Orthorhombic Ca4TeSF4 from first principles

Ca4TeSF4 was built from Ca2TeF2 (I4/mmm) by replacing 50% of the Te by S in an ordered pattern.

VASP relaxed the cell in r2SCAN, with PBE PAW potentials (F, S, Ca_sv, Te), a 520 eV cutoff, Gaussian smearing of 0.02 eV. A copy was also relaxed with the hybrid HSE06 (VASP) and PBEsol (GPAW).

Computing times, on virtual CPUs of a shared Intel Xeon server
Method | k-points | One run
r2SCAN (VASP) | 5×4×5 | not given
PBEsol (GPAW) | 5×4×5 | 4.9 min on 2 CPUs
rSCAN (GPAW) | 5×4×5 | 12 min on 4 CPUs
mBEEF (VASP) | 5×4×5 | not given
DD-PBE0 (VASP) | 3×3×3 | not given
HSE06 (VASP) | 3×3×3 | not given
One run is the wall time to compute the 10-atom cell from scratch, at fixed geometry with those k-points, plus any analysis of its bands, orbitals and charges, which differs between methods. One run of DD-PBE0 (VASP) leaves out the run for its permittivity. Semilocal runs correct the energies, forces and stresses of HSE06 (VASP) for a coarse k-mesh, and a single run's time leaves them out.

Spin-orbit coupling is left out of the properties listed below, though the crystal holds Te. The formation energy's elemental references include the S8 molecule. The HSE06 k-mesh is coarse, which can put its gap about 0.05 eV off.

Property | Method and value
Band gap (eV) | r2SCAN gives 2.90, HSE06 gives 3.27, PBEsol gives 2.38
Formation energy (eV/atom) | r2SCAN gives −3.335, HSE06 gives −3.175, PBEsol gives −3.046
Volume per atom (Å³) | r2SCAN gives 18.18, HSE06 gives 18.30, PBEsol gives 17.74
Bulk modulus (GPa) | r2SCAN gives 65, PBEsol gives 64

In r2SCAN the gap is indirect; the valence edge is mainly S p and Te p.

At 0 K, PBEsol finds no imaginary vibration at the zone centre. Its r2SCAN energy of mixing from Ca2TeF2 and Ca2SF2 in the I4/mmm structure is +23 meV/atom.

The crystal is orthorhombic (Cmmm). Its primitive cell in JSON:
{"lattice_angstrom": [[3.839, 3.839, 0.0], [3.8441, -3.8441, 0.0], [-1.9195, -1.9195, -6.161]], "species": ["F", "F", "F", "F", "Ca", "Ca", "Ca", "Ca", "S", "Te"], "fractional": [[0.5, 0.2491, 0.5], [0.0, 0.7509, 0.5], [0.0, 0.2491, 0.5], [0.5, 0.7509, 0.5], [0.6432, 0.0, 0.2865], [0.1435, 0.5, 0.287], [0.8565, 0.5, 0.713], [0.3568, 0.0, 0.7135], [0.0, 0.0, 0.0], [0.5, 0.5, 0.0]]}